Relaxed structures: CrCo5Al4

Films of CrCo5Al4 with (110) faces were cut to different thicknesses. Each has the bulk's composition, and bare surfaces. The in-plane lattice was held at the bulk's, and all atoms relaxed.

The (110) surface of CrCo5Al4 (P4/mmm), 4.0 Å film, spin-polarized, relaxed in PBEsol:
20
Lattice="14.1599 0 0 0 3.9862 0 0 0 14.993" pbc="T T F"
Al 2.739 1.993 6.309
Al 11.421 1.993 6.309
Al 5.542 1.993 6.422
Al 8.618 1.993 6.422
Cr 0 1.993 6.484
Co 4.104 0 6.595
Co 10.056 0 6.595
Co 1.268 0 6.656
Co 7.08 0 6.688
Co 12.892 0 6.656
Co 1.268 1.993 8.337
Co 7.08 1.993 8.305
Co 12.892 1.993 8.337
Co 4.104 1.993 8.398
Co 10.056 1.993 8.398
Cr 0 0 8.509
Al 5.542 0 8.571
Al 8.618 0 8.571
Al 2.739 0 8.684
Al 11.421 0 8.684

The (110) surface of CrCo5Al4 (P4/mmm), 4.0 Å film, spin-polarized, relaxed in r2SCAN (doubtful):
20
Lattice="14.255 0 0 0 3.9952 0 0 0 14.993" pbc="T T F"
Cr 0 1.998 6.123
Al 2.843 1.998 6.172
Al 11.412 1.998 6.172
Al 5.605 1.998 6.399
Al 8.65 1.998 6.399
Co 4.166 0 6.604
Co 7.127 0 6.622
Co 10.089 0 6.604
Co 1.459 0 6.75
Co 12.796 0 6.75
Co 1.459 1.998 8.243
Co 12.796 1.998 8.243
Co 4.166 1.998 8.389
Co 7.127 1.998 8.371
Co 10.089 1.998 8.389
Al 5.605 0 8.594
Al 8.65 0 8.594
Al 2.843 0 8.821
Al 11.412 0 8.821
Cr 0 0 8.87

The (110) surface of CrCo5Al4 (P4/mmm), 6.0 Å film, spin-polarized, relaxed in PBEsol:
30
Lattice="14.1599 0 0 0 3.9862 0 0 0 16.986" pbc="T T F"
Cr 0 1.993 6.441
Al 2.789 1.993 6.384
Al 5.65 1.993 6.43
Al 8.51 1.993 6.43
Al 11.371 1.993 6.384
Co 4.222 0 6.571
Co 7.08 0 6.574
Co 9.938 0 6.571
Co 1.329 0 6.667
Co 12.831 0 6.667
Cr 0 0 8.493
Al 2.859 0 8.493
Al 5.657 0 8.493
Al 8.503 0 8.493
Al 11.301 0 8.493
Co 1.291 1.993 8.493
Co 4.218 1.993 8.493
Co 7.08 1.993 8.493
Co 9.942 1.993 8.493
Co 12.869 1.993 8.493
Co 1.329 0 10.319
Co 12.831 0 10.319
Co 4.222 0 10.415
Co 7.08 0 10.412
Co 9.938 0 10.415
Cr 0 1.993 10.545
Al 2.789 1.993 10.602
Al 5.65 1.993 10.556
Al 8.51 1.993 10.556
Al 11.371 1.993 10.602

The (110) surface of CrCo5Al4 (P4/mmm), 6.0 Å film, spin-polarized, relaxed in r2SCAN (doubtful):
30
Lattice="14.255 0 0 0 3.9952 0 0 0 16.986" pbc="T T F"
Co 4.28 0 6.508
Co 7.127 0 6.512
Co 9.975 0 6.508
Cr 0 1.998 6.497
Al 2.846 1.998 6.453
Al 5.702 1.998 6.475
Al 8.553 1.998 6.475
Al 11.409 1.998 6.453
Co 1.407 0 6.566
Co 12.848 0 6.566
Cr 0 0 8.493
Al 2.879 0 8.493
Al 5.704 0 8.493
Al 8.551 0 8.493
Al 11.376 0 8.493
Co 1.386 1.998 8.493
Co 4.278 1.998 8.493
Co 7.127 1.998 8.493
Co 9.977 1.998 8.493
Co 12.869 1.998 8.493
Co 1.407 0 10.42
Co 12.848 0 10.42
Co 4.28 0 10.478
Co 7.127 0 10.474
Co 9.975 0 10.478
Cr 0 1.998 10.489
Al 2.846 1.998 10.533
Al 5.702 1.998 10.511
Al 8.553 1.998 10.511
Al 11.409 1.998 10.533

The (110) surface of CrCo5Al4 (P4/mmm), 8.0 Å film, spin-polarized, relaxed in PBEsol:
40
Lattice="14.1599 0 0 0 3.9862 0 0 0 18.979" pbc="T T F"
Cr 0 1.993 6.426
Al 2.794 1.993 6.359
Al 5.654 1.993 6.401
Al 8.506 1.993 6.401
Al 11.366 1.993 6.359
Co 4.216 0 6.587
Co 7.08 0 6.579
Co 9.944 0 6.587
Co 1.329 0 6.671
Co 12.831 0 6.671
Cr 0 0 8.509
Al 2.84 0 8.52
Al 5.661 0 8.499
Al 8.499 0 8.499
Al 11.32 0 8.52
Co 1.321 1.993 8.454
Co 4.232 1.993 8.487
Co 7.08 1.993 8.497
Co 9.928 1.993 8.487
Co 12.839 1.993 8.454
Co 1.321 0 10.525
Co 4.232 0 10.492
Co 7.08 0 10.482
Co 9.928 0 10.492
Co 12.839 0 10.525
Cr 0 1.993 10.469
Al 2.84 1.993 10.459
Al 5.661 1.993 10.48
Al 8.499 1.993 10.48
Al 11.32 1.993 10.459
Co 1.329 1.993 12.308
Co 12.831 1.993 12.308
Co 4.216 1.993 12.392
Co 7.08 1.993 12.4
Co 9.944 1.993 12.392
Cr 0 0 12.553
Al 2.794 0 12.62
Al 5.654 0 12.578
Al 8.506 0 12.578
Al 11.366 0 12.62

The (110) surface of CrCo5Al4 (P4/mmm), 8.0 Å film, spin-polarized, relaxed in r2SCAN (doubtful):
40
Lattice="14.255 0 0 0 3.9952 0 0 0 18.979" pbc="T T F"
Co 1.415 0 6.542
Co 4.278 0 6.497
Co 7.127 0 6.493
Co 9.977 0 6.497
Co 12.84 0 6.542
Cr 0 1.998 6.519
Al 2.846 1.998 6.466
Al 5.703 1.998 6.475
Al 8.552 1.998 6.475
Al 11.409 1.998 6.466
Cr 0 0 8.463
Al 2.868 0 8.475
Al 5.705 0 8.463
Al 8.55 0 8.463
Al 11.387 0 8.475
Co 1.391 1.998 8.518
Co 4.29 1.998 8.514
Co 7.127 1.998 8.519
Co 9.965 1.998 8.514
Co 12.864 1.998 8.518
Co 1.391 0 10.461
Co 4.29 0 10.465
Co 7.127 0 10.459
Co 9.965 0 10.465
Co 12.864 0 10.461
Cr 0 1.998 10.516
Al 2.868 1.998 10.504
Al 5.705 1.998 10.515
Al 8.55 1.998 10.515
Al 11.387 1.998 10.504
Co 1.415 1.998 12.437
Co 12.84 1.998 12.437
Cr 0 0 12.46
Al 2.846 0 12.513
Al 5.703 0 12.504
Al 8.552 0 12.504
Al 11.409 0 12.513
Co 4.278 1.998 12.482
Co 7.127 1.998 12.486
Co 9.977 1.998 12.482
